Relaxed structures: Fe3Ga2

Films of Fe3Ga2 with (10-11) faces were cut to different thicknesses. Each has the bulk's composition, and bare surfaces. Indices refer to the conventional cell of the ordered crystal (R-3m). On the cubic axes of the simpler crystal in which Fe and Ga aren't told apart, (10-11) is of the type {411}. The in-plane lattice was held at the bulk's, and all atoms relaxed.

The (10-11) surface of Fe3Ga2 (R-3m), 6.7 Å film, spin-polarized, relaxed in PBEsol:
10
Lattice="4.8543 -0.0004 0 -1.681 3.6739 0 0 0 19.0638" pbc="T T F"
Ga 1.814 3.052 6.565
Fe 1.047 0.479 7.204
Fe 3.229 1.478 7.743
Fe 0.453 2.429 8.501
Ga 2.765 3.486 9.215
Ga 1.902 0.87 9.849
Fe -0.641 1.928 10.563
Fe 1.437 2.879 11.321
Fe 0.446 0.204 11.86
Ga 2.852 1.305 12.499

The (10-11) surface of Fe3Ga2 (R-3m), 10.1 Å film, spin-polarized, relaxed in PBEsol:
15
Lattice="4.8543 -0.0004 0 -1.681 3.6739 0 0 0 22.4378" pbc="T T F"
Ga 1.817 3.053 6.606
Fe 1.07 0.49 7.245
Fe 3.255 1.489 7.757
Fe 0.451 2.428 8.546
Ga 2.804 3.504 9.212
Ga 1.924 0.88 9.858
Fe -0.665 1.917 10.603
Fe 1.493 2.905 11.219
Fe 0.477 0.218 11.835
Ga 2.743 1.255 12.58
Ga 0.182 2.305 13.226
Fe 2.534 3.381 13.892
Fe 1.411 0.646 14.681
Fe 3.596 1.646 15.193
Ga 1.169 2.756 15.832

The (10-11) surface of Fe3Ga2 (R-3m), 13.5 Å film, spin-polarized, relaxed in PBEsol:
20
Lattice="4.8543 -0.0004 0 -1.681 3.6739 0 0 0 25.8118" pbc="T T F"
Ga 1.797 3.044 6.593
Fe 1.063 0.486 7.242
Fe 3.247 1.486 7.744
Fe 0.449 2.427 8.545
Ga 2.8 3.503 9.207
Ga 1.916 0.877 9.865
Fe -0.653 1.923 10.608
Fe 1.505 2.91 11.214
Fe 0.469 0.214 11.871
Ga 2.778 1.271 12.571
Ga 0.208 2.316 13.241
Fe 2.517 3.373 13.941
Fe 1.481 0.678 14.597
Fe 3.638 1.665 15.204
Ga 1.07 2.711 15.947
Ga 0.186 0.085 16.605
Fe 2.536 1.161 17.267
Fe -0.261 2.102 18.068
Fe 1.923 3.101 18.57
Ga 1.188 0.544 19.219
